Computed properties of Ti2TaMo6 (C2/m)

The starting structure is that of TiMo2 (Fmmm), with 1/3 of the Ti replaced by Ta in one ordered arrangement.

How was it computed?
We optimised the atoms and lattice with plane-wave r2SCAN in our DFT code, keeping the symmetry. We then ran the hybrid HSE06 (our DFT code) on the result. For comparison we relaxed it with PBEsol (our DFT code).

Computing times, on virtual CPUs of a shared AMD EPYC server
Method | k-points | One run
r2SCAN (our DFT code) | 5×5×11 | 85 s on 1 CPU
r2SCAN (VASP) | 5×5×11 | not given
PBEsol (our DFT code) | 5×5×11 | 46 s on 1 CPU
rMS-RPBEl (VASP) | 5×5×11 | not given
r2SCAN+SOC (our DFT code) | 5×5×11 | 2.3 min on 4 CPUs
HSE06 (our DFT code) | 5×5×10 | 1.7 min on 6 CPUs
One run is the wall time to compute the 9-atom cell from scratch, at fixed geometry with those k-points, plus any analysis of its bands, orbitals and charges, which differs between methods.

HSE06 tends to make a metal's bands too wide and its moments too large, so a GGA is often nearer to measurement. The density of states is a broadened average over interpolated bands, and can be 20% or more from the value at the Fermi level itself.

Where are the atoms?
The crystal is monoclinic (C2/m). Its primitive cell in POSCAR format:
Ti2TaMo6
1.0
3.9059 -6.6398 0.0027
3.9059 6.6398 0.0027
-0.0603 0 2.7671
Ti Mo Ta
2 6 1
Direct
0.6637 0.6637 0.3312
0.3363 0.3363 0.6688
0.3308 0.6692 0
0.6692 0.3308 0
0.9993 0.3364 0.3302
0.3364 0.9993 0.3302
0.6636 0.0007 0.6698
0.0007 0.6636 0.6698
0 0 0

What does the calculation predict?
Formation energy (eV/atom): r2SCAN gives −0.076, PBEsol gives −0.085
Volume per atom (Å³): r2SCAN gives 15.95, PBEsol gives 15.59
Bulk modulus (GPa): PBEsol gives 227
Density of states at E_F (states/eV per atom): r2SCAN gives 0.83, HSE06 gives 0.69, PBEsol gives 0.85
Shear modulus (GPa): PBEsol gives 90
Debye temperature from elasticity (K): PBEsol gives 399

It has no band gap in r2SCAN, and the states at the Fermi level are mainly Mo d and Ti d. It has none in HSE06 either. The machine-learned potential PET-MAD-S 1.6 disagrees on the bulk modulus, giving 169 GPa.

What is known of its stability?
At 0 K, PBEsol finds no imaginary vibration at the zone centre.